Relaxed structures: InBP2

In InBP2, one In atom in 7 was replaced by Si or Zn. All runs used one cell of 28 atoms, in which the atoms and the lattice relaxed.

Si substituting for In in InBP2 (R3m), 1 in 7, relaxed in PBE (VASP):
{"group": "R3", "cell": {"a": 9.622, "c": 18.806}, "sites": [["B", "3a", 0, 0, 0.8537], ["B", "9b", 0.0454, 0.8143, 0.5188], ["B", "9b", 0.1381, 0.4223, 0.8571], ["In", "9b", 0.0547, 0.816, 0.0186], ["In", "9b", 0.1406, 0.4264, 0.3522], ["P", "3a", 0, 0, 0.2305], ["P", "3a", 0, 0, 0.7506], ["P", "9b", 0.0432, 0.8201, 0.4143], ["P", "9b", 0.047, 0.8111, 0.8843], ["P", "9b", 0.1428, 0.4319, 0.2178], ["P", "9b", 0.1491, 0.4271, 0.7543], ["Si", "3a", 0, 0, 0.3631]]}

Zn substituting for In in InBP2 (R3m), 1 in 7, relaxed in PBE (VASP):
{"group": "R3", "cell": {"a": 9.586, "c": 18.915}, "sites": [["B", "3a", 0, 0, 0.5743], ["B", "9b", 0.0474, 0.2357, 0.2397], ["B", "9b", 0.144, 0.7135, 0.5756], ["In", "9b", 0.0542, 0.2439, 0.7416], ["In", "9b", 0.141, 0.7174, 0.0758], ["P", "3a", 0, 0, 0.2033], ["P", "3a", 0, 0, 0.6768], ["P", "9b", 0.0476, 0.2382, 0.8759], ["P", "9b", 0.0506, 0.2385, 0.3425], ["P", "9b", 0.142, 0.7137, 0.21], ["P", "9b", 0.1563, 0.709, 0.6781], ["Zn", "3a", 0, 0, 0.0779]]}
